Relaxed structures: BaO2

In BaO2, every O atom was replaced by S or Se. Each began in the structure of BaO2, and the atoms and the lattice relaxed within its symmetry.

BaS2 (Cmcm), relaxed in PBEsol (VASP):
{"group": "Cmcm", "cell": {"a": 5.316, "b": 11.549, "c": 5.997}, "sites": [["Ba", "4c", 0, 0.1367, 0.25], ["S", "8g", 0.1993, 0.1228, 0.75]]}

BaSe2 (Cmcm), unstable to distortion according to a learned potential, relaxed in PBEsol (VASP):
{"group": "Cmcm", "cell": {"a": 5.466, "b": 12.097, "c": 6.173}, "sites": [["Ba", "4c", 0, 0.135, 0.25], ["Se", "8g", 0.2229, 0.1205, 0.75]]}
